Relaxed structures: TaNi3

In TaNi3, every Ta atom was replaced by V, Nb or In. Each began in the structure of TaNi3, and the atoms and the lattice relaxed within its symmetry.

TaNi3 (I4/mmm), relaxed in PBEsol (VASP):
{"group": "I4/mmm", "cell": {"a": 3.589, "c": 7.395}, "sites": [["Ni", "2b", 0, 0, 0.5], ["Ni", "4d", 0, 0.5, 0.25], ["Ta", "2a", 0, 0, 0]]}

InNi3 (I4/mmm), held on the lattice of TaNi3, spin-polarized, relaxed in PBEsol (VASP):
{"group": "I4/mmm", "cell": {"a": 3.589, "c": 7.395}, "sites": [["In", "2a", 0, 0, 0], ["Ni", "2b", 0, 0, 0.5], ["Ni", "4d", 0, 0.5, 0.25]]}
